Tetragonal YGaSi2 from first principles

YGaSi2 was derived from YGaAl2 (P4/mmm) by replacing Al by Si.

r2SCAN: meta-GGA DFT (our DFT code), gave the structure
HSE06: hybrid DFT (our DFT code), relaxed for itself

Computing times, on virtual CPUs of a shared Intel Xeon server
Method | k-points | One run
r2SCAN (our DFT code) | 9×9×9 | 35 s on 1 CPU
r2SCAN (VASP) | 9×9×9 | not given
r2SCAN+rVV10 (VASP) | 9×9×9 | not given
MS-B86bl (VASP) | 9×9×9 | not given
HSE06 (our DFT code) | 7×7×7 | 61 s on 2 CPUs
One run is the wall time to compute the 4-atom cell from scratch, at fixed geometry with those k-points, plus any analysis of its bands, orbitals and charges, which differs between methods.

A machine-learned potential finds that this structure, once disturbed, distorts and gains at least 64 meV per atom. The plasma energy is the unscreened one, from the bands' slopes on the Fermi surface, which was sampled on a fine grid of its own, and not on the k-mesh. It is not the plasmon's energy, which is shifted by transitions between bands. Among metals that have been measured, Drude fits to optical data mostly come within 10% of such values for simple and noble metals. They are up to about 40% lower for transition metals and their compounds, and lower still for strongly correlated ones. The mean over directions is a root mean square. The product ρλ of resistivity and mean free path follows from the Fermi surface alone, which was sampled on a fine grid of its own, and not on the k-mesh. It assumes one mean free path λ for all electrons, and gives neither ρ nor λ by itself. The smaller it is, the less resistivity a thin film's or wire's surfaces add. As a guide to real films it is rough: among metals that have been measured, fits to resistivity against thickness match it for some, and are larger for most, at times tenfold. The mean over directions is a harmonic one. HSE06 tends to make a metal's bands too wide and its moments too large, so a GGA is often nearer to measurement.

data_YGaSi2
_symmetry_space_group_name_H-M 'P4/mmm'
_symmetry_Int_Tables_number 123
_cell_length_a 4.208
_cell_length_b 4.208
_cell_length_c 4.137
_cell_angle_alpha 90
_cell_angle_beta 90
_cell_angle_gamma 90
loop_
_atom_site_label
_atom_site_fract_x
_atom_site_fract_y
_atom_site_fract_z
Si1 0 0.5 0.5
Ga1 0.5 0.5 0
Y1 0 0 0

At 0 K, PBEsol in our DFT code finds it unstable, with imaginary vibration at the zone centre (down to 88i cm⁻¹).

Property | r2SCAN | HSE06
Formation energy (eV/atom) | −0.276 | −0.297
Volume per atom (Å³) | 18.31 | 18.25
Drude plasma energy (mean over directions), in eV | 7.61 | n/a
Resistivity times mean free path, ρλ (mean over directions), in 10⁻¹⁶ Ω m² | 9.4 | n/a

It has no band gap in r2SCAN. It has none in HSE06 either. LDA in the program GPAW disagrees on the formation energy, giving −0.418 eV/atom.